Hexagonal DyFe6Sn4Ge2 from first principles

The starting structure is Materials Project mp-1213018.

Method
VASP relaxed the atoms and the lattice in PBE, with PBE PAW potentials (Fe_pv, Ge_d, Sn_d, Dy_3), a 520 eV cutoff, Gaussian smearing of 0.1 eV and 6×6×3 k-points along the computed cell's own vectors. The spins are collinear and spin–orbit coupling is left out, so no moment has an orbital part. An atom's moment is the part within a sphere round it, so the atoms' moments needn't add up to the cell's. In a test, such moments on V to Ni lay typically 0.2 to 0.4 μB from measured ordered moments. In a test, a search of spin orders like the one below ended with antiparallel spins for three in four known antiferromagnets, and with parallel ones for seven in eight ferromagnets.

Computing times, on virtual CPUs of a shared Intel Xeon server
Method | k-points | Work | Runs | Total CPU time
PBE (VASP) | 6×6×3 | 1 cell of 13 atoms, relaxed | 5 | 3.8 h
A total includes any relaxation, mostly from another method's geometry, and further runs for band edges, spin states, other properties or references, whose cells and meshes can differ.

The 4f electrons of Dy are frozen in the core, as in Dy³⁺, so no computed moment includes theirs. By Hund's rules the free ion has 10 μB, from spin and orbit together, and a crystal's field can lower that. The PBE formation energy is against the pure elements, each relaxed by the same method, and has no fitted corrections. In a test on known compounds, such values lay typically 0.05 eV per atom from measured enthalpies, and over 0.18 in one case of ten. It doesn't show whether the crystal is stable against other compounds.

Structure
The crystal is hexagonal (P6/mmm). Its 13-atom cell in POSCAR format:
DyFe6Sn4Ge2
1.0
5.295 0 0
-2.6475 4.5856 0
0 0 8.7359
Fe Ge Sn Dy
6 2 4 1
Direct
0.5 0 0.232
0.5 0 0.768
0 0.5 0.232
0 0.5 0.768
0.5 0.5 0.232
0.5 0.5 0.768
0.3333 0.6667 0
0.6667 0.3333 0
0.3333 0.6667 0.5
0.6667 0.3333 0.5
0 0 0.3358
0 0 0.6642
0 0 0

Spin moments in μB, without the 4f electrons of Dy, in the same order of atoms:
PBE: 2.21 2.21 2.21 2.21 2.21 2.21 −0.08 −0.08 −0.05 −0.05 −0.08 −0.08 −0.18

Results
Property | Method and value
Net spin moment of the 13-atom cell, without the 4f electrons of Dy | PBE gives 12.44 μB
Formation energy | PBE gives −0.183 eV/atom
Volume | PBE gives 16.32 Å³ per atom

In PBE the state given has parallel spins, and no gap or one of under 0.1 eV. Its spins started with sizes of 3 μB on Fe. The crystal was first relaxed from a start with parallel spins, and two other patterns of signs were then tried at that geometry. The first state is the one given. The nearest other had antiparallel spins that cancel, and lay 6 meV per atom of Fe above it. So small a difference leaves the true order open. The relaxation kept the symmetry of the atoms and their starting spins. Any distortions of under 0.02 Å were then averaged out.